Trigonal InGeTe from first principles

The starting structure is a calculated one from the Alexandria database (agm002152525).

The geometry is from r2SCAN+D3(BJ) (our DFT code, 500 eV cutoff) under symmetry constraints. Values from rVV10 (our DFT code) and the machine-learned potential MACE-MPA-0+D3(BJ) follow a separate relaxation.

Computing times, on virtual CPUs of a shared AMD EPYC server
Method | k-points | One run
r2SCAN+D3(BJ) (our DFT code) | 7×7×7 | 43 s on 1 CPU
r2SCAN+D3(BJ) (VASP) | 7×7×7 | not given
rVV10 (our DFT code) | 7×7×7 | 39 s on 1 CPU
r2SCAN+rVV10 (VASP) | 7×7×7 | not given
TASK (VASP) | 7×7×7 | not given
MACE-MPA-0+D3(BJ) | n/a | under 1 s on 1 CPU
One run is the wall time to compute the 6-atom cell from scratch, at fixed geometry with those k-points, plus any analysis of its bands, orbitals and charges, which differs between methods.

Property | r2SCAN+D3(BJ) | rVV10 | MACE-MPA-0+D3(BJ)
Formation energy (eV/atom) | −0.261 | −0.165 | −0.134
Volume per atom (Å³) | 31.19 | 32.75 | 31.23
Bulk modulus (GPa) | n/a | 29 | 26
Shear modulus (GPa) | n/a | 16 | 14
Highest TO phonon at Γ (cm⁻¹) | n/a | 233 | 245

It has no band gap in r2SCAN+D3(BJ).

At 0 K, rVV10 finds no imaginary vibration at the zone centre.

The crystal is trigonal, R-3m (No. 166, hexagonal axes), with a = 4.195 Å, c = 36.839 Å. Its sites are Ge 6c (0, 0, 0.1770); In 6c (0, 0, 0.2481); Te 6c (0, 0, 0.3797). In has 1 Ge at 2.62 and 3 Te at 2.81 Å.